Relaxed structures from a DFT study of interstitial As in HfO2 (Pca21)

They can include metastable forms and reference structures, such as a clean host or a free molecule. Learned potentials proposed many of the starting structures, and made any amorphous part.

A periodic cell (AsHf64O128, charge +4, atomic moments summing to 0.8 μB), relaxed in r2SCAN:
193
Lattice="0 10.0601 10.1175 0 10.0601 -10.1175 -10.4923 10.0601 0" pbc="T T T"
O -3.824 14.921 -8.853
O -1.251 10.274 -8.774
O -6.461 15.295 -8.829
O -9.142 19.94 -8.828
O -1.916 12.904 -8.292
O -7.223 18.002 -8.224
Hf -0.147 8.916 -7.61
Hf -5.414 13.934 -7.599
Hf -8.033 16.284 -7.553
Hf -2.839 11.262 -7.546
O -4.032 14.92 -6.323
O -6.647 15.289 -6.312
O -9.253 19.945 -6.31
O -1.369 10.235 -6.208
O -5.967 12.938 -5.856
O -3.342 12.301 -5.788
O -0.678 12.919 -5.784
O -3.306 17.26 -5.753
O -5.914 17.943 -5.791
O -8.502 22.322 -5.811
O -0.573 7.916 -5.706
O -8.563 17.24 -5.75
Hf -7.683 13.907 -5.087
Hf -2.411 13.965 -5.056
Hf -7.642 18.944 -5.055
Hf -10.25 16.157 -5.037
Hf -5.061 16.271 -5.046
Hf -10.151 21.401 -5.044
Hf -5.031 11.513 -4.894
As -1.641 8.981 -4.815
O -5.811 9.783 -3.98
O -3.309 10.175 -3.889
O -1.191 5.215 -3.768
O -0.755 10.046 -3.771
O -9.047 14.865 -3.782
O -3.805 14.894 -3.781
O -6.451 15.223 -3.781
O -1.181 15.292 -3.786
O -3.755 19.939 -3.784
O -8.846 19.987 -3.763
O -6.335 20.285 -3.792
O -9.061 24.979 -3.779
O -6.997 12.696 -3.419
O -1.8 7.881 -3.287
O -1.83 12.892 -3.319
O -9.741 17.227 -3.299
O -7.107 17.912 -3.27
O -9.712 22.336 -3.264
O -7.119 22.981 -3.263
O -4.52 17.248 -3.239
O -1.895 17.942 -3.224
O -4.447 12.303 -3.146
Hf -0.181 3.868 -2.489
Hf -2.768 6.169 -2.534
Hf -0.146 13.939 -2.525
Hf -5.405 13.971 -2.483
Hf -8.012 16.269 -2.543
Hf -2.786 16.275 -2.514
Hf -5.378 18.94 -2.522
Hf -7.958 21.325 -2.503
Hf -8.108 11.35 -2.385
Hf -2.681 11.385 -2.34
Hf -10.431 18.792 -2.285
Hf -5.458 8.692 -2.14
O -4.064 9.96 -1.303
O -6.714 10.172 -1.329
O -1.379 10.182 -1.272
O -6.673 15.29 -1.251
O -1.407 15.276 -1.251
O -6.631 20.312 -1.267
O -1.444 5.238 -1.245
O -9.28 14.936 -1.242
O -4.043 14.913 -1.245
O -4.03 19.932 -1.247
O -9.235 20.009 -1.211
O -9.298 24.971 -1.24
O -3.509 7.353 -0.911
O -8.713 17.414 -0.869
O -6.028 12.884 -0.77
O -0.784 12.853 -0.802
O -0.722 2.881 -0.703
O -0.797 7.806 -0.687
O -8.636 12.28 -0.657
O -3.337 17.27 -0.708
O -5.985 17.948 -0.707
O -0.732 17.952 -0.678
O -8.591 22.339 -0.709
O -3.337 22.313 -0.736
O -5.96 22.988 -0.716
O -8.635 27.344 -0.715
O -3.366 12.28 -0.628
O -6.067 7.829 -0.479
Hf -2.455 3.842 0.03
Hf -2.474 8.899 0.015
Hf -5.104 11.259 0.021
Hf -7.701 13.956 0.041
Hf -2.446 13.961 0.046
Hf -5.075 16.294 0.026
Hf -2.479 18.941 0.041
Hf -7.701 18.983 -0.011
Hf -10.313 21.333 0.037
Hf -5.055 21.314 -0.011
Hf -7.712 23.984 0.041
Hf -10.334 26.321 0.034
Hf -5.062 6.134 0.066
Hf -7.806 8.887 0.064
Hf -10.394 11.259 0.059
Hf -10.33 16.228 0.055
O -3.862 9.866 1.239
O -6.504 10.263 1.229
O -6.488 20.358 1.23
O -1.21 5.203 1.279
O -1.23 10.258 1.262
O -9.079 14.915 1.281
O -3.847 14.915 1.266
O -6.461 15.28 1.27
O -1.219 15.276 1.28
O -9.091 19.927 1.291
O -3.865 19.939 1.287
O -9.089 24.987 1.282
O -4.526 7.206 1.808
O -1.924 7.885 1.781
O -9.784 12.235 1.846
O -4.549 12.205 1.816
O -7.155 12.911 1.797
O -1.913 12.923 1.825
O -9.771 17.269 1.804
O -4.53 17.293 1.803
O -7.172 17.934 1.759
O -9.794 22.31 1.799
O -4.51 22.324 1.777
O -7.163 22.985 1.82
O -9.799 27.337 1.837
O -1.902 17.953 1.86
Hf -5.506 18.995 2.407
Hf -5.42 8.892 2.528
Hf -0.17 8.906 2.545
Hf -8.019 11.22 2.522
Hf -2.782 11.213 2.539
Hf -5.42 13.868 2.503
Hf -0.167 13.915 2.546
Hf -8.05 16.273 2.541
Hf -2.79 16.263 2.525
Hf -0.164 3.856 2.554
Hf -2.786 6.228 2.571
Hf -8.056 21.289 2.562
O -1.391 5.226 3.8
O -4.021 9.857 3.782
O -1.411 10.25 3.809
O -6.63 10.269 3.784
O -3.985 14.781 3.757
O -9.266 14.918 3.806
O -6.648 15.248 3.781
O -1.374 15.304 3.812
O -9.337 19.925 3.838
O -4.261 20.082 3.754
O -6.791 20.186 3.77
O -9.245 24.927 3.8
O -0.696 7.866 4.316
O -3.37 17.138 4.33
O -8.509 17.268 4.347
O -5.846 17.852 4.319
O -8.578 22.305 4.318
O -3.285 12.205 4.351
O -5.912 12.943 4.36
O -0.674 12.919 4.352
Hf -5.105 15.963 4.987
Hf -2.418 8.883 5.076
Hf -5.033 11.231 5.061
Hf -7.686 13.921 5.084
Hf -2.4 13.87 5.058
Hf -10.3 16.284 5.069
Hf -7.661 18.913 5.137
Hf -10.278 21.293 5.09
Hf -4.192 18.715 5.23
O -3.818 14.915 6.315
O -6.437 15.256 6.347
O -1.103 10.216 6.364
O -8.846 20.053 6.353
O -4.513 17.357 6.741
O -9.751 17.318 6.84
O -4.505 12.24 6.88
O -1.888 12.909 6.87
O -9.765 22.342 6.905
O -7.142 17.914 6.987
Hf -2.769 11.23 7.603
Hf -5.405 13.879 7.628
Hf -8.06 16.248 7.633
Hf -0.178 8.855 7.667
O -4.01 14.934 8.841
O -1.444 10.254 8.914
O -6.652 15.291 8.877
O -9.343 19.98 8.901

A periodic cell (AsHf32O64, charge -1), relaxed in r2SCAN:
97
Lattice="10.4923 0 0 5.2462 -10.0601 0 5.2462 0 -10.1175" pbc="T T T"
Hf 8.05 -1.106 -10.058
Hf 10.65 -8.943 -10.028
As 13.449 -8.41 -9.692
O 19.745 -9.893 -8.863
O 11.907 -5.273 -8.932
O 17.163 -5.232 -8.915
O 14.511 -4.96 -8.899
O 9.281 -4.857 -8.9
O 11.957 -0.187 -8.859
O 9.465 -0.035 -8.833
O 6.524 -0.419 -8.746
O 11.204 -2.916 -8.353
O 16.332 -7.897 -8.3
O 8.509 -7.195 -8.311
O 5.891 -2.972 -8.262
O 8.569 -2.237 -8.293
O 13.809 -2.232 -8.329
O 11.044 -7.968 -8.159
Hf 18.168 -8.904 -7.601
Hf 10.284 -6.195 -7.615
Hf 7.683 -3.889 -7.62
Hf 12.941 -3.926 -7.62
Hf 10.367 -1.274 -7.55
Hf 5.034 -1.23 -7.581
Hf 15.539 -6.225 -7.507
Hf 12.771 -8.837 -7.299
O 13.653 -6.981 -7.244
O 9.027 -9.906 -6.359
O 6.47 -5.243 -6.363
O 11.689 -5.226 -6.382
O 9.076 -4.856 -6.371
O 14.291 -9.863 -6.29
O 14.386 -4.717 -6.325
O 11.679 -0.208 -6.329
O 6.369 -0.196 -6.244
O 12.371 -2.865 -5.856
O 7.183 -7.937 -5.788
O 9.785 -7.195 -5.793
O 7.163 -2.877 -5.773
O 4.539 -2.17 -5.744
O 9.764 -2.193 -5.747
O 15.246 -7.082 -5.467
O 12.335 -7.992 -5.45
Hf 13.356 -6.255 -5.162
Hf 8.029 -6.224 -5.103
Hf 5.411 -3.881 -5.079
Hf 10.668 -3.886 -5.081
Hf 13.274 -1.223 -5.094
Hf 10.561 -8.889 -4.988
Hf 15.911 -8.916 -5.033
Hf 8.021 -1.186 -5.037
O 11.928 -5.232 -3.877
O 9.249 -4.839 -3.866
O 9.23 -9.928 -3.845
O 14.527 -9.888 -3.777
O 6.654 -5.259 -3.843
O 14.524 -4.867 -3.816
O 6.632 -0.237 -3.768
O 11.893 -0.239 -3.813
O 8.602 -7.246 -3.348
O 5.949 -2.898 -3.276
O 11.194 -2.878 -3.27
O 3.328 -2.215 -3.301
O 5.968 -7.963 -3.226
O 11.134 -7.968 -3.151
O 13.802 -7.208 -3.195
O 8.578 -2.146 -3.233
Hf 7.719 -8.939 -2.629
Hf 5.066 -6.261 -2.581
Hf 10.374 -6.186 -2.615
Hf 12.967 -3.884 -2.562
Hf 7.676 -3.833 -2.627
Hf 5.076 -1.201 -2.551
Hf 12.933 -8.911 -2.535
Hf 10.338 -1.18 -2.5
O 9.122 -9.994 -1.433
O 6.46 -5.159 -1.367
O 9.162 -4.671 -1.379
O 14.327 -9.878 -1.262
O 11.76 -5.192 -1.331
O 3.857 -4.873 -1.303
O 6.472 -0.235 -1.266
O 1.216 -0.116 -1.263
O 7.162 -7.652 -0.953
O 9.901 -7 -0.865
O 4.533 -2.212 -0.751
O 12.429 -7.906 -0.716
O 4.589 -7.227 -0.677
O 7.187 -2.893 -0.737
O 1.918 -2.823 -0.734
O 9.823 -2.134 -0.685
Hf 8.067 -5.919 -0.199
Hf 5.388 -3.856 -0.054
Hf 10.663 -8.867 -0.043
Hf 13.294 -6.215 -0.036
Hf 10.732 -3.846 -0.023
Hf 8.025 -1.184 -0.015

A periodic cell (AsHf32O64, charge +1), relaxed in r2SCAN:
97
Lattice="10.4923 0 0 5.2462 -10.0601 0 5.2462 0 -10.1175" pbc="T T T"
Hf 10.635 -8.863 -10.08
Hf 15.882 -8.85 -10.103
Hf 13.277 -6.181 -10.085
Hf 18.518 -6.185 -10.113
Hf 15.919 -3.871 -10.102
Hf 10.659 -3.849 -10.092
Hf 13.201 -1.189 -9.999
O 11.878 -5.227 -8.861
O 17.146 -5.21 -8.858
O 14.541 -4.857 -8.862
O 9.266 -4.836 -8.858
O 6.651 -0.193 -8.872
O 19.757 -9.874 -8.818
O 14.501 -9.845 -8.843
O 11.86 -0.172 -8.814
O 11.198 -7.935 -8.261
O 16.435 -7.879 -8.328
O 8.566 -7.218 -8.322
O 13.823 -7.203 -8.288
O 5.976 -2.852 -8.323
O 11.23 -2.837 -8.323
O 8.585 -2.163 -8.299
O 13.813 -2.163 -8.239
Hf 10.312 -1.14 -7.659
Hf 12.964 -8.904 -7.558
Hf 10.301 -6.252 -7.635
Hf 15.589 -6.205 -7.577
Hf 12.982 -3.888 -7.577
Hf 7.705 -3.845 -7.591
Hf 5.102 -1.156 -7.608
Hf 18.169 -8.869 -7.544
O 11.759 -5.401 -6.377
O 9.123 -4.869 -6.356
O 14.317 -9.969 -6.277
O 9.113 -9.831 -6.316
O 6.498 -5.196 -6.339
O 14.393 -4.889 -6.345
O 6.462 -0.204 -6.314
O 11.614 -0.164 -6.331
O 7.124 -7.811 -5.847
O 9.797 -7.191 -5.773
O 15.049 -7.207 -5.766
O 12.55 -3.127 -5.774
O 7.252 -2.853 -5.766
O 9.934 -2.314 -5.769
O 4.639 -2.208 -5.831
O 12.471 -7.94 -5.73
Hf 10.69 -8.875 -5.053
Hf 8.038 -6.208 -5.076
Hf 13.333 -6.223 -5.06
Hf 10.713 -4.165 -5.144
Hf 5.453 -3.883 -5.068
Hf 13.53 -1.185 -5.01
Hf 7.992 -1.137 -4.997
Hf 15.922 -8.803 -4.919
As 11.146 -1.48 -4.56
O 17.575 -9.779 -3.978
O 9.501 -9.96 -3.775
O 6.666 -5.215 -3.803
O 11.901 -5.231 -3.805
O 9.288 -4.843 -3.809
O 14.531 -4.802 -3.809
O 6.716 -0.169 -3.757
O 14.439 -9.648 -3.635
O 8.589 -7.177 -3.283
O 5.952 -2.861 -3.269
O 11.191 -7.854 -3.25
O 5.935 -7.799 -3.168
O 13.79 -7.101 -3.196
O 11.103 -2.875 -3.193
O 3.331 -2.166 -3.198
O 8.517 -2.146 -3.211
Hf 12.901 -8.804 -2.497
Hf 10.311 -6.19 -2.513
Hf 5.053 -6.146 -2.502
Hf 7.677 -3.871 -2.525
Hf 12.957 -3.859 -2.529
Hf 5.138 -1.195 -2.462
Hf 7.759 -8.773 -2.426
Hf 10.044 -1.106 -2.299
O 6.454 -5.194 -1.261
O 11.697 -5.205 -1.275
O 3.815 -4.803 -1.259
O 9.072 -4.826 -1.267
O 1.134 -0.144 -1.337
O 9.047 -9.885 -1.243
O 6.415 -0.144 -1.221
O 14.205 -9.855 -1.141
O 9.72 -7.222 -0.77
O 12.353 -7.834 -0.695
O 4.519 -7.179 -0.691
O 1.881 -2.836 -0.748
O 7.122 -2.826 -0.749
O 4.525 -2.162 -0.662
O 7.123 -7.859 -0.633
O 9.706 -2.178 -0.597
Hf 2.765 -1.178 -0.01

A periodic cell (AsHf32O64, charge +3), relaxed in r2SCAN:
97
Lattice="10.4923 0 0 5.2462 -10.0601 0 5.2462 0 -10.1175" pbc="T T T"
Hf 10.658 -8.883 -10.098
Hf 13.344 -6.217 -10.085
Hf 15.89 -3.855 -10.067
Hf 10.633 -3.771 -10.109
O 14.518 -9.923 -8.898
O 19.761 -9.877 -8.854
O 14.766 -5.11 -8.933
O 6.586 -0.296 -8.915
O 11.897 -0.239 -8.872
O 17.33 -5.193 -8.794
O 9.381 -4.847 -8.846
O 12.197 -5.345 -8.522
O 16.5 -7.932 -8.395
O 13.849 -2.2 -8.405
O 11.25 -7.897 -8.258
O 13.862 -7.399 -8.303
O 8.556 -7.236 -8.332
O 11.188 -2.863 -8.318
O 8.58 -2.159 -8.343
O 5.927 -2.917 -8.241
Hf 12.91 -9.196 -7.661
Hf 18.195 -8.936 -7.61
Hf 10.165 -6.236 -7.575
Hf 15.879 -6.222 -7.625
Hf 5.045 -1.222 -7.597
Hf 10.32 -1.168 -7.588
Hf 7.742 -3.799 -7.541
Hf 12.897 -3.614 -7.451
Hf 13.099 -6.438 -6.71
O 14.334 -4.805 -6.464
O 14.319 -9.944 -6.352
O 6.443 -0.306 -6.353
O 9.076 -9.891 -6.334
O 9.012 -4.875 -6.291
O 11.691 -0.172 -6.336
O 6.464 -5.209 -6.241
O 11.542 -5.172 -6.241
O 14.989 -7.247 -5.966
O 12.376 -8.078 -5.915
O 17.605 -7.843 -5.845
O 9.732 -7.238 -5.782
O 4.442 -2.224 -5.819
O 9.731 -2.218 -5.818
O 7.128 -2.86 -5.739
O 12.329 -2.79 -5.723
Hf 10.644 -8.907 -5.095
Hf 15.879 -8.844 -5.1
Hf 5.414 -3.84 -5.065
Hf 8.023 -6.217 -4.998
Hf 10.594 -3.818 -4.988
Hf 8.024 -1.183 -5.044
Hf 13.264 -1.102 -5.029
As 13.285 -6.11 -4.19
O 9.266 -9.849 -3.815
O 14.467 -9.799 -3.812
O 9.316 -4.859 -3.754
O 6.604 -0.199 -3.817
O 11.867 -0.149 -3.806
O 6.689 -5.204 -3.686
O 14.552 -4.904 -3.743
O 11.957 -5.118 -3.591
O 11.307 -7.79 -3.363
O 5.926 -7.836 -3.298
O 5.917 -2.872 -3.254
O 8.576 -2.151 -3.261
O 3.315 -2.14 -3.26
O 8.594 -7.218 -3.231
O 11.19 -2.82 -3.197
O 13.828 -7.105 -2.872
Hf 5.067 -1.162 -2.573
Hf 12.89 -8.962 -2.51
Hf 7.682 -8.878 -2.524
Hf 10.297 -6.219 -2.454
Hf 7.718 -3.812 -2.488
Hf 10.313 -1.122 -2.53
Hf 5.247 -6.191 -2.36
Hf 12.94 -3.69 -2.352
O 9.091 -9.871 -1.303
O 14.339 -9.841 -1.273
O 1.217 -0.17 -1.281
O 6.464 -0.194 -1.304
O 11.681 -5.217 -1.17
O 3.859 -4.811 -1.246
O 9.055 -4.841 -1.248
O 6.49 -5.195 -1.075
O 7.138 -7.862 -0.752
O 4.493 -2.19 -0.791
O 12.39 -7.907 -0.737
O 9.766 -7.256 -0.75
O 7.131 -2.814 -0.731
O 9.777 -2.173 -0.745
O 4.593 -7.17 -0.617
O 1.893 -2.832 -0.637
Hf 10.672 -8.91 -0.021
Hf 13.299 -6.211 -0.033
Hf 8.06 -1.156 -0.038
Hf 2.808 -1.144 -0.047

A periodic cell (AsHf32O64, charge +3), relaxed in r2SCAN:
97
Lattice="10.4923 0 0 5.2462 -10.0601 0 5.2462 0 -10.1175" pbc="T T T"
Hf 10.637 -8.843 -10.112
Hf 15.881 -8.83 -10.067
Hf 13.271 -6.219 -10.112
Hf 18.491 -6.201 -10.078
Hf 10.636 -3.946 -10.068
Hf 15.867 -3.849 -10.096
Hf 7.908 -1.177 -10.037
O 19.7 -9.84 -8.881
O 11.876 -5.236 -8.87
O 14.5 -4.872 -8.865
O 6.564 -0.156 -8.87
O 14.475 -9.86 -8.83
O 17.126 -5.212 -8.84
O 9.251 -4.838 -8.836
O 11.87 -0.2 -8.849
O 13.802 -2.223 -8.454
O 11.219 -2.87 -8.357
O 11.195 -7.885 -8.267
O 16.472 -7.901 -8.287
O 8.588 -7.216 -8.26
O 13.831 -7.233 -8.318
O 5.948 -2.86 -8.341
O 8.522 -2.131 -8.217
Hf 4.988 -1.194 -7.777
Hf 12.947 -8.926 -7.604
Hf 10.325 -6.178 -7.624
Hf 15.567 -6.217 -7.606
Hf 12.949 -3.878 -7.62
Hf 7.696 -3.846 -7.557
Hf 10.331 -1.167 -7.637
Hf 18.201 -8.925 -7.54
O 6.587 -0.409 -6.456
O 11.751 -5.243 -6.361
O 14.372 -9.814 -6.314
O 6.482 -5.263 -6.318
O 9.078 -4.846 -6.319
O 14.37 -4.825 -6.348
O 11.662 -0.196 -6.294
O 3.767 -0.083 -6.305
O 4.512 -2.277 -5.874
O 7.258 -7.905 -5.755
O 12.432 -7.827 -5.768
O 15.051 -7.166 -5.779
O 12.414 -2.928 -5.842
O 9.883 -2.209 -5.846
O 9.899 -6.989 -5.658
O 7.187 -2.872 -5.731
Hf 5.437 -3.941 -5.103
Hf 10.673 -3.928 -5.091
Hf 8.303 -1.216 -5.089
Hf 15.941 -8.83 -5.037
As 10.886 -8.24 -4.977
Hf 8.005 -6.174 -5.01
Hf 13.369 -6.105 -5.043
Hf 13.018 -1.282 -4.968
Hf 5.388 -0.738 -4.898
O 14.679 -9.897 -3.779
O 11.907 -5.191 -3.806
O 6.665 -5.102 -3.773
O 9.281 -4.815 -3.781
O 14.563 -4.831 -3.791
O 6.952 -0.127 -3.822
O 11.94 -0.118 -3.745
O 9.318 -10.05 -3.623
O 5.865 -2.514 -3.546
O 11.259 -2.77 -3.398
O 6.019 -7.807 -3.258
O 11.272 -7.74 -3.317
O 8.616 -7.21 -3.254
O 13.875 -7.202 -3.285
O 8.655 -2.196 -3.274
O 3.307 -2.233 -3.171
Hf 7.742 -8.881 -2.488
Hf 13.026 -8.85 -2.507
Hf 5.077 -6.201 -2.492
Hf 10.275 -6.118 -2.491
Hf 12.905 -3.862 -2.496
Hf 7.715 -3.8 -2.542
Hf 10.367 -1.183 -2.491
Hf 5.034 -1.358 -2.076
O 14.303 -9.862 -1.263
O 6.457 -5.181 -1.262
O 9.016 -4.795 -1.27
O 6.405 -0.076 -1.264
O 9.024 -9.936 -1.164
O 11.645 -5.191 -1.245
O 3.797 -4.838 -1.248
O 1.17 -0.151 -1.242
O 6.867 -2.649 -0.992
O 12.287 -2.809 -0.766
O 7.139 -7.878 -0.71
O 12.372 -7.836 -0.748
O 4.515 -7.177 -0.713
O 9.75 -7.193 -0.749
O 9.679 -2.189 -0.741
O 4.367 -2.268 -0.487
Hf 7.975 -1.132 -0.048

A periodic cell (AsHf32O64, charge +5), relaxed in r2SCAN:
97
Lattice="10.4923 0 0 5.2462 -10.0601 0 5.2462 0 -10.1175" pbc="T T T"
Hf 15.813 -8.881 -10.107
Hf 10.579 -8.825 -10.098
Hf 13.236 -6.158 -10.052
Hf 18.476 -6.158 -10.065
Hf 10.615 -3.906 -10.042
Hf 15.849 -3.935 -10.034
Hf 7.915 -1.138 -10.003
O 19.636 -9.84 -8.927
O 11.854 -5.177 -8.854
O 9.209 -4.821 -8.851
O 11.778 -0.21 -8.897
O 14.419 -9.822 -8.779
O 17.096 -5.195 -8.843
O 14.478 -4.864 -8.83
O 6.524 -0.164 -8.828
O 16.405 -7.898 -8.361
O 8.579 -7.209 -8.372
O 5.926 -2.802 -8.365
O 11.166 -7.866 -8.31
O 13.786 -7.218 -8.305
O 11.151 -2.847 -8.284
O 13.73 -2.145 -8.328
O 8.507 -2.107 -8.212
Hf 4.938 -1.119 -7.719
Hf 18.158 -8.896 -7.623
Hf 15.543 -6.271 -7.589
Hf 10.295 -6.16 -7.626
Hf 7.668 -3.811 -7.581
Hf 10.306 -1.127 -7.597
Hf 12.854 -8.871 -7.543
Hf 12.909 -3.824 -7.544
O 6.464 -5.27 -6.359
O 6.232 -0.048 -6.365
O 9.014 -9.87 -6.326
O 11.723 -5.226 -6.34
O 14.318 -4.878 -6.327
O 9.103 -4.74 -6.336
O 11.686 -0.155 -6.31
O 14.323 -9.958 -6.116
O 7.235 -7.762 -5.923
O 9.761 -7.067 -5.876
O 12.336 -7.857 -5.81
O 15.067 -7.229 -5.781
O 7.136 -2.938 -5.776
O 12.44 -2.846 -5.761
O 4.646 -2.227 -5.82
O 9.835 -2.155 -5.707
Hf 13.299 -6.259 -5.077
Hf 8.077 -6.103 -5.112
Hf 5.345 -4.117 -5.124
Hf 10.729 -3.938 -5.054
Hf 16.252 -8.712 -4.983
Hf 10.577 -8.615 -5.038
Hf 13.386 -1.177 -4.995
Hf 6.337 -1.383 -4.89
As 9.068 -0.984 -4.662
O 7.617 -0.062 -4.005
O 7.437 -9.765 -3.895
O 4.88 -0.298 -3.93
O 11.91 -5.271 -3.798
O 6.669 -5.173 -3.803
O 14.51 -4.873 -3.772
O 9.293 -4.843 -3.778
O 10.243 -0.181 -3.75
O 8.781 -7.314 -3.496
O 13.923 -7.289 -3.361
O 5.976 -2.772 -3.411
O 11.291 -7.912 -3.252
O 11.265 -2.865 -3.342
O 8.724 -2.181 -3.329
O 6.092 -7.752 -3.196
O 3.354 -2.202 -3.166
Hf 5.046 -6.188 -2.489
Hf 10.325 -6.206 -2.536
Hf 7.7 -3.877 -2.539
Hf 12.915 -3.882 -2.541
Hf 13.008 -8.703 -2.311
Hf 7.817 -8.63 -2.299
Hf 10.562 -1.47 -2.084
Hf 5.032 -1.431 -2.12
O 14.312 -9.996 -1.333
O 6.439 -5.154 -1.27
O 9.028 -4.883 -1.272
O 6.408 -0.086 -1.346
O 9.046 -9.979 -1.242
O 11.662 -5.181 -1.248
O 3.795 -4.836 -1.242
O 1.216 -0.047 -1.238
O 6.814 -2.646 -0.983
O 9.541 -7.36 -0.926
O 4.322 -7.308 -0.872
O 12.082 -2.628 -0.908
O 12.244 -7.795 -0.675
O 6.986 -7.747 -0.632
O 9.502 -2.354 -0.639
O 4.272 -2.298 -0.497
Hf 7.906 -1.143 -0.039

A periodic cell (AsHf64O128, charge +5), relaxed in r2SCAN:
193
Lattice="0 10.0601 10.1175 0 10.0601 -10.1175 -10.4923 10.0601 0" pbc="T T T"
O -3.827 14.932 -8.86
O -6.472 15.312 -8.84
O -9.154 19.938 -8.828
O -1.255 10.291 -8.718
O -1.925 12.908 -8.289
O -7.232 18.021 -8.218
Hf -0.163 8.92 -7.575
Hf -5.42 13.961 -7.623
Hf -2.858 11.275 -7.534
Hf -8.046 16.311 -7.549
O -4.041 14.925 -6.331
O -6.659 15.318 -6.318
O -9.281 19.97 -6.318
O -1.442 10.162 -6.092
O -6.002 12.982 -5.902
O -8.5 22.377 -5.864
O -3.387 12.302 -5.788
O -0.693 12.889 -5.802
O -8.595 17.279 -5.763
O -5.901 17.943 -5.81
O -0.665 7.918 -5.663
O -3.301 17.258 -5.743
Hf -7.698 13.932 -5.102
Hf -2.413 13.944 -5.061
Hf -5.06 16.273 -5.054
Hf -7.605 18.958 -5.057
Hf -5.121 11.542 -4.964
Hf -10.252 16.178 -5.03
Hf -10.076 21.433 -5.008
As -1.524 9.056 -4.644
O -3.002 9.968 -3.995
O -5.719 9.792 -3.945
O -8.659 20.197 -3.881
O -1.184 5.225 -3.759
O -9.038 14.888 -3.779
O -3.802 14.869 -3.783
O -6.441 15.201 -3.785
O -1.183 15.289 -3.783
O -6.223 20.249 -3.794
O -9.048 25.008 -3.78
O -0.506 10.003 -3.674
O -6.939 12.643 -3.488
O -1.767 7.876 -3.297
O -1.806 12.861 -3.349
O -9.715 17.259 -3.319
O -7.102 17.919 -3.275
O -9.663 22.409 -3.262
O -7.085 23.004 -3.284
O -4.398 12.218 -3.198
O -4.513 17.238 -3.25
O -1.884 17.936 -3.227
Hf -7.993 16.272 -2.554
Hf -0.173 3.87 -2.486
Hf -2.77 6.158 -2.535
Hf -5.375 13.929 -2.516
Hf -0.144 13.958 -2.528
Hf -2.783 16.273 -2.523
Hf -5.343 18.93 -2.517
Hf -7.91 21.384 -2.473
Hf -8.085 11.358 -2.384
Hf -2.649 11.415 -2.283
Hf -5.435 8.664 -2.117
Hf -10.404 18.68 -2.116
O -4.056 9.987 -1.354
O -1.385 10.123 -1.263
O -6.707 10.161 -1.332
O -4.042 14.899 -1.252
O -6.658 15.28 -1.266
O -9.217 20.037 -1.25
O -6.61 20.319 -1.26
O -1.444 5.232 -1.241
O -9.264 14.949 -1.24
O -1.407 15.277 -1.243
O -4.022 19.94 -1.243
O -1.44 20.322 -1.178
O -9.301 24.98 -1.238
O -3.557 7.388 -0.954
O -0.839 12.802 -0.859
O -8.793 17.475 -0.911
O -6.039 12.86 -0.825
O -0.72 2.883 -0.703
O -8.639 12.286 -0.664
O -3.352 17.281 -0.726
O -6.015 17.935 -0.711
O -0.741 17.955 -0.677
O -3.345 22.328 -0.739
O -8.61 22.364 -0.696
O -5.972 22.99 -0.736
O -8.642 27.353 -0.716
O -0.866 7.738 -0.617
O -3.381 12.295 -0.634
O -6.08 7.833 -0.457
Hf -2.455 3.84 0.038
Hf -2.504 8.893 0.038
Hf -5.123 11.254 0.008
Hf -7.69 13.955 0.035
Hf -5.077 16.282 0.014
Hf -2.483 18.941 0.047
Hf -7.693 19.004 -0.017
Hf -10.313 21.34 0.032
Hf -5.052 21.327 -0.015
Hf -7.716 24.01 0.038
Hf -10.337 26.333 0.04
Hf -5.065 6.14 0.065
Hf -7.815 8.899 0.061
Hf -10.392 11.257 0.067
Hf -2.449 13.978 0.054
Hf -10.33 16.182 0.091
O -3.884 9.878 1.221
O -6.514 10.27 1.221
O -6.496 20.367 1.235
O -1.214 5.2 1.296
O -1.242 10.265 1.256
O -9.07 14.91 1.286
O -3.845 14.929 1.262
O -6.458 15.282 1.265
O -1.221 15.282 1.284
O -9.103 19.935 1.272
O -3.872 19.947 1.29
O -9.091 25.002 1.286
O -4.519 7.219 1.794
O -1.942 7.907 1.813
O -9.776 12.246 1.826
O -4.543 12.216 1.794
O -7.135 12.903 1.772
O -1.905 12.93 1.813
O -9.774 17.27 1.802
O -4.536 17.304 1.795
O -7.184 17.952 1.757
O -1.908 17.957 1.849
O -9.799 22.318 1.786
O -4.512 22.335 1.773
O -7.163 22.995 1.799
O -9.819 27.35 1.847
Hf -5.507 18.995 2.388
Hf -5.424 8.899 2.521
Hf -0.172 8.915 2.542
Hf -8.024 11.223 2.511
Hf -2.779 11.223 2.532
Hf -5.418 13.868 2.505
Hf -0.162 13.923 2.55
Hf -8.052 16.283 2.544
Hf -2.784 16.274 2.523
Hf -0.165 3.843 2.571
Hf -2.786 6.232 2.585
Hf -8.059 21.307 2.552
O -1.396 5.219 3.811
O -4.009 9.863 3.771
O -6.625 10.288 3.781
O -1.398 10.266 3.81
O -3.979 14.823 3.753
O -9.274 14.937 3.806
O -6.648 15.262 3.777
O -1.377 15.318 3.813
O -9.32 19.929 3.831
O -4.285 20.103 3.753
O -6.775 20.256 3.821
O -9.251 24.949 3.804
O -0.687 7.873 4.31
O -3.277 12.227 4.325
O -3.332 17.224 4.327
O -8.513 17.284 4.343
O -5.876 17.856 4.295
O -8.587 22.33 4.292
O -0.667 12.93 4.351
O -5.898 12.96 4.358
Hf -5.105 15.967 4.989
Hf -2.406 8.886 5.072
Hf -5.011 11.238 5.057
Hf -7.677 13.945 5.079
Hf -2.388 13.874 5.053
Hf -10.302 16.292 5.071
Hf -7.671 18.923 5.132
Hf -10.264 21.303 5.088
Hf -4.257 18.717 5.199
O -3.697 9.898 6.331
O -3.806 14.922 6.307
O -6.421 15.27 6.342
O -8.818 20.075 6.349
O -1.069 10.223 6.375
O -4.5 17.356 6.718
O -9.739 17.338 6.833
O -4.479 12.257 6.874
O -1.868 12.912 6.862
O -9.729 22.368 6.892
O -7.124 17.928 6.977
Hf -2.749 11.237 7.607
Hf -5.385 13.888 7.623
Hf -8.057 16.268 7.632
Hf -0.174 8.856 7.675
O -4.001 14.949 8.836
O -6.647 15.306 8.87
O -9.335 19.991 8.894
